Relaxed structures: Pt5PdS12

In Pt5PdS12, a fraction x of the S atoms was replaced by Te. Every composition used one cell of 18 atoms with 12 of these sites, and the atoms and the lattice relaxed.

Pt5PdTe4S8 (P1), relaxed in rev-vdW-DF2 (VASP):
18
Lattice="3.2147 -5.5739 -0.0024 3.2177 5.5757 0.0031 -2.1427 0.0042 10.6297" pbc="T T T"
Pt 3.174 -1.809 0.048
Pd 0.055 -0.007 0.083
Pt 3.176 1.798 0.069
S 1.032 -1.952 1.273
S 4.33 -0.013 1.269
S 1.041 1.95 1.278
Te 3.22 -1.84 3.863
Te 0.017 0.006 3.884
S 3.219 1.859 4.209
Pt 2.09 -3.703 5.363
Pt 2.188 0.059 5.389
Pt 2.179 3.67 5.369
S 1.113 -1.789 6.577
S 4.351 -0.053 6.572
S 0.994 1.871 6.582
Te 3.223 -1.844 9.186
Te 3.211 1.841 9.188
S -0.007 0.002 9.524

Pt5PdTe6S6 (Cm), relaxed in rev-vdW-DF2 (VASP):
{"group": "Cm", "cell": {"a": 6.592, "b": 11.422, "c": 10.694, "beta": 101.74}, "sites": [["Pd", "2a", 0.4959, 0.5, 0.9868], ["Pt", "2a", 0.4974, 0, 0.4925], ["Pt", "4b", 0.4969, 0.1665, 0.991], ["Pt", "4b", 0.4977, 0.3334, 0.4926], ["S", "2a", 0.1276, 0, 0.3803], ["S", "2a", 0.2979, 0, 0.8763], ["S", "4b", 0.1265, 0.3331, 0.3789], ["S", "4b", 0.2896, 0.3304, 0.876], ["Te", "2a", 0.2128, 0.5, 0.1305], ["Te", "2a", 0.3765, 0.5, 0.6315], ["Te", "4b", 0.2082, 0.1655, 0.1307], ["Te", "4b", 0.3771, 0.1668, 0.6319]]}

Pt5PdTe9S3 (Cm), relaxed in rev-vdW-DF2 (VASP):
{"group": "Cm", "cell": {"a": 6.759, "b": 11.727, "c": 11.236, "beta": 101.07}, "sites": [["Pd", "2a", 0.0096, 0, 0.9998], ["Pt", "2a", 0.0112, 0.5, 0.4925], ["Pt", "4b", 0.49, 0.1601, 0.9989], ["Pt", "4b", 0.4952, 0.328, 0.4919], ["S", "2a", 0.2984, 0, 0.8951], ["S", "4b", 0.1328, 0.3334, 0.3864], ["Te", "2a", 0.1275, 0, 0.3664], ["Te", "2a", 0.2145, 0.5, 0.1301], ["Te", "2a", 0.3859, 0.5, 0.6206], ["Te", "4b", 0.2004, 0.1742, 0.1309], ["Te", "4b", 0.288, 0.3329, 0.8682], ["Te", "4b", 0.3699, 0.1618, 0.6214]]}
